Tetragonal AgLiH2O2 from first principles

AgLiH2O2 was modelled from NaLiH2O2 (P-4m2; itself made from LiOH by substitution) by replacing Na by Ag.

PBE+D3(BJ): plane-wave DFT (VASP), gave the structure
r2SCAN+D4: meta-GGA DFT (VASP), at the PBE+D3(BJ) geometry

Computing times, on virtual CPUs of a shared server
Method | k-points | One run
PBE+D3(BJ) (VASP) | 9×9×12 | 61 s on 1 CPU
r2SCAN+D4 (VASP) | 9×9×12 | 3.9 min on 1 CPU
One run is the wall time to compute the 6-atom cell from scratch, at fixed geometry with those k-points, plus any analysis of its bands, orbitals and charges, which differs between methods.

A machine-learned potential finds that this structure, once disturbed, distorts and gains at least 111 meV per atom.

data_AgLiH2O2
_symmetry_space_group_name_H-M 'P-4m2'
_symmetry_Int_Tables_number 115
_cell_length_a 4.367
_cell_length_b 4.367
_cell_length_c 3.106
_cell_angle_alpha 90
_cell_angle_beta 90
_cell_angle_gamma 90
loop_
_atom_site_label
_atom_site_fract_x
_atom_site_fract_y
_atom_site_fract_z
H1 0.5 0 0.4711
Li1 0 0 0
O1 0 0.5 0.2139
Ag1 0.5 0.5 0

Li has 4 O at 2.28 Å; Ag has 4 O at 2.28 Å.

Property | PBE+D3(BJ) | r2SCAN+D4
Band gap (eV) | 0.00 | 0.11
Formation energy (eV/atom) | −0.929 | n/a
Volume per atom (Å³) | 9.87 | n/a

It has no band gap in PBE+D3(BJ).